Relaxed structures: HfNb2TiO8

One point defect at a time was put into HfNb2TiO8: O vacancy (next to 1 Hf and 2 Nb); O vacancy (next to 2 Nb and 1 Ti); Nb vacancy. The perfect cell has 36 atoms. Its lattice was held, and the atoms relaxed.

HfNb2TiO8 (C2), spin-polarized, relaxed in r2SCAN:
{"group": "C2", "cell": {"a": 5.586, "b": 10.052, "c": 5.583, "beta": 90.0}, "sites": [["Hf", "2b", 0, 0.5, 0.5], ["Nb", "4c", 0.25, 0.75, 0.2459], ["O", "2a", 0, 0.206, 0], ["O", "2a", 0, 0.794, 0], ["O", "2b", 0, 0.2883, 0.5], ["O", "2b", 0, 0.7118, 0.5], ["O", "4c", 0.2493, 0.9503, 0.2471], ["O", "4c", 0.2494, 0.0497, 0.753], ["Ti", "2a", 0, 0, 0]]}

HfNb2TiO8 (C2), spin-polarized, relaxed in PBEsol:
{"group": "C2", "cell": {"a": 5.559, "b": 9.975, "c": 5.564, "beta": 90.0}, "sites": [["Hf", "2b", 0, 0.5, 0.5], ["Nb", "4c", 0.25, 0.25, 0.754], ["O", "2a", 0, 0.2057, 0], ["O", "2a", 0, 0.7943, 0], ["O", "2b", 0, 0.288, 0.5], ["O", "2b", 0, 0.712, 0.5], ["O", "4c", 0.2468, 0.047, 0.7554], ["O", "4c", 0.247, 0.953, 0.2445], ["Ti", "2a", 0, 0, 0]]}

A neutral O vacancy (next to 1 Hf and 2 Nb) in HfNb2TiO8 (C2), 36-atom cell, spin-polarized, relaxed in r2SCAN:
35
Lattice="-5.5856 0 5.5829 2.7928 -5.0259 5.5829 2.7928 5.0259 5.5829" pbc="T T T"
O -1.418 -0.499 4.218
O 1.388 0.522 4.203
Nb 1.41 2.519 4.224
O 2.766 -2.966 5.569
O 0 -2.052 5.583
Ti 0 -0.005 5.583
O 0 2.087 5.583
Ti 2.792 5.004 5.598
O 1.418 -0.499 6.948
Nb -1.41 2.519 6.942
O 1.43 -4.53 6.99
Nb 1.401 -2.513 6.957
O -4.153 -0.514 6.975
O -1.388 0.522 6.963
O -0.017 -2.904 8.351
O 2.803 -2.129 8.379
Hf -2.793 -0.003 8.374
Hf 2.804 0.002 8.378
O 2.81 2.122 8.397
O -2.793 2.154 8.374
O -0.011 2.897 8.37
O -1.48 -4.538 9.722
Nb -1.442 -2.52 9.762
O -1.432 -0.514 9.773
O 4.156 -0.498 9.829
O 1.363 0.496 9.758
Nb 1.392 2.513 9.791
O -0.012 -2.051 11.16
Ti 0.001 -0.022 11.15
O 0.027 2.06 11.18
O -2.781 2.975 11.171
O 1.429 -0.498 12.503
O -1.313 0.488 12.609
Nb -1.351 2.506 12.57
Hf 2.782 0.002 13.954

A neutral O vacancy (next to 1 Hf and 2 Nb) in HfNb2TiO8 (C2), 36-atom cell, spin-polarized, relaxed in PBEsol (doubtful):
35
Lattice="-5.559 0 5.5641 2.7795 -4.9877 5.5641 2.7795 4.9877 5.5641" pbc="T T T"
O -1.401 -0.472 4.213
O 1.365 0.491 4.209
Nb 1.406 2.497 4.208
O 2.766 -2.94 5.548
O 0 -2.028 5.564
Ti 0 -0.021 5.564
O 0 2.061 5.564
O 1.432 -4.518 6.948
Nb 1.394 -2.501 6.935
O -4.153 -0.471 6.93
O 1.401 -0.472 6.915
O -1.365 0.491 6.919
Nb -1.406 2.497 6.92
O -0.032 -2.88 8.323
Hf -2.779 -0.023 8.346
O -2.779 2.134 8.346
O -0.013 2.871 8.339
O 2.793 -2.117 8.354
Hf 2.793 0 8.352
O 2.812 2.108 8.369
O -1.497 -4.53 9.695
Nb -1.437 -2.492 9.727
O 1.347 0.469 9.745
O -1.406 -0.471 9.762
O 4.141 -0.466 9.82
Nb 1.386 2.487 9.758
O -0.019 -2.028 11.115
Ti -0.009 -0.022 11.121
O 0.014 2.048 11.144
O -2.76 2.959 11.142
Ti -2.77 4.966 11.136
O 1.418 -0.466 12.436
Nb -1.343 2.495 12.529
O -1.282 0.458 12.561
Hf 2.766 0 13.905

A neutral O vacancy (next to 2 Nb and 1 Ti) in HfNb2TiO8 (C2), 36-atom cell, spin-polarized, relaxed in r2SCAN:
35
Lattice="-5.5856 0 5.5829 2.7928 -5.0259 5.5829 2.7928 5.0259 5.5829" pbc="T T T"
O -1.283 -0.455 4.141
Nb 1.403 2.482 4.182
O 1.508 0.49 4.302
O -0.117 2.036 5.445
O 0.038 -2.053 5.608
Ti 0.007 0.044 5.634
O 2.755 2.973 5.557
Nb -1.853 2.489 6.519
O 1.285 -4.536 6.864
O -1.468 0.414 6.884
Nb 1.39 -2.544 6.984
O -4.303 -0.455 7.025
O 1.338 -0.471 7.007
O -2.862 -2.107 8.284
O -2.929 2.078 8.255
O 2.793 -2.072 8.374
Hf -2.734 -0.066 8.384
Hf 2.793 0.024 8.374
O 2.793 2.139 8.374
Hf -0.059 4.96 8.364
O 0.136 -2.948 8.494
O 0.07 2.919 8.465
O 4.248 -0.471 9.742
O 1.424 0.546 9.841
Nb 1.373 2.577 9.77
O -1.325 -4.612 9.865
O -1.255 -0.599 9.857
Nb -0.94 -2.537 10.23
Ti -2.8 -4.982 11.115
Ti 0 0.047 11.166
O 0 2.199 11.166
O -2.676 -2.99 11.304
O 1.255 -0.599 12.475
O -1.424 0.546 12.49
Nb -1.373 2.577 12.561

A neutral O vacancy (next to 2 Nb and 1 Ti) in HfNb2TiO8 (C2), 36-atom cell, spin-polarized, relaxed in PBEsol (doubtful):
35
Lattice="-5.559 0 5.5641 2.7795 -4.9877 5.5641 2.7795 4.9877 5.5641" pbc="T T T"
O -1.266 -0.424 4.132
Nb 1.395 2.472 4.163
O 1.493 0.475 4.301
O -0.116 2.023 5.444
O 2.744 2.955 5.542
O 0.036 -2.033 5.586
Ti -0.018 0.047 5.599
Nb -1.833 2.464 6.509
O 1.286 -4.513 6.827
O -1.434 0.392 6.86
Nb 1.384 -2.516 6.965
O 1.325 -0.454 6.972
O -4.293 -0.424 6.997
O -2.9 2.068 8.224
O -2.844 -2.087 8.26
O 2.779 -2.065 8.346
Hf 2.779 0.026 8.346
O 2.779 2.128 8.346
Hf -0.053 4.913 8.327
Hf -2.727 -0.075 8.365
O 0.065 2.9 8.433
O 0.121 -2.92 8.469
O 4.234 -0.454 9.72
Nb 1.378 2.545 9.75
O -1.345 -4.595 9.832
O -1.248 -0.592 9.828
O 1.421 0.53 9.81
Nb -0.946 -2.524 10.183
Ti -2.762 -4.941 11.094
Ti 0 0.057 11.128
O 0 2.171 11.128
O -2.663 -2.965 11.248
O 1.248 -0.592 12.428
O -1.421 0.53 12.446
Nb -1.378 2.545 12.507

A neutral Nb vacancy in HfNb2TiO8 (C2), 36-atom cell, spin-polarized, relaxed in r2SCAN:
35
Lattice="-5.5856 0 5.5829 2.7928 -5.0259 5.5829 2.7928 5.0259 5.5829" pbc="T T T"
O -1.432 -0.535 4.25
O 1.294 0.025 4.258
Ti 0.062 0.137 5.525
O -0.038 -2.233 5.581
O -0.09 1.944 5.592
O 1.305 -0.48 6.933
O 1.462 -4.553 6.976
Nb 1.452 -2.493 6.979
O -4.135 -0.464 7.001
O -1.384 0.415 6.988
Nb -1.391 2.421 6.951
O 2.709 -2.068 8.278
O -2.713 2.11 8.261
O 0.002 2.922 8.31
O -0.009 -2.925 8.366
O -2.741 -2.132 8.391
Hf 2.856 -0.081 8.416
O 2.784 2.125 8.353
Hf -2.86 0.141 8.482
O -1.394 -4.52 9.83
Nb -1.435 -2.503 9.774
O -1.354 -0.474 9.844
O 4.251 -0.067 9.833
O 1.343 0.473 9.785
Nb 1.459 2.503 9.83
O 0.03 -2.023 11.146
Ti 5.49 -0.1 11.078
O -2.779 -2.866 11.161
Ti 0.003 -0.004 11.202
O -0.011 2.06 11.159
O -2.707 3.081 11.224
O 1.365 -0.435 12.503
O -1.362 0.477 12.514
Nb -1.424 2.594 12.517
Hf 2.788 -0.012 13.934

A neutral Nb vacancy in HfNb2TiO8 (C2), 36-atom cell, spin-polarized, relaxed in PBEsol:
35
Lattice="-5.559 0 5.5641 2.7795 -4.9877 5.5641 2.7795 4.9877 5.5641" pbc="T T T"
O -1.427 -0.522 4.241
O 1.285 0.011 4.244
Ti 0.056 0.134 5.511
Ti 2.691 4.888 5.484
O -0.036 -2.219 5.565
O -0.08 1.94 5.57
O 1.299 -0.47 6.915
Nb -1.384 2.405 6.924
O 1.456 -4.525 6.954
Nb 1.443 -2.475 6.956
O -4.12 -0.448 6.971
O -1.379 0.405 6.961
O -2.707 2.108 8.239
O -0.012 -2.893 8.336
O 2.706 -2.064 8.259
O 2.772 2.119 8.324
O 0.007 2.888 8.286
O -2.732 -2.12 8.354
Hf 2.843 -0.084 8.387
Hf -2.849 0.145 8.452
Nb -1.429 -2.483 9.74
O -1.387 -4.491 9.798
O -1.347 -0.462 9.809
O 4.232 -0.061 9.802
O 1.336 0.463 9.752
Nb 1.45 2.484 9.792
O -2.765 -2.838 11.124
O 0.031 -2.016 11.102
O -0.011 2.049 11.122
Ti 0.003 -0.002 11.159
O -2.698 3.047 11.181
O 1.36 -0.435 12.459
O -1.354 0.47 12.473
Nb -1.416 2.57 12.477
Hf 2.774 -0.013 13.888
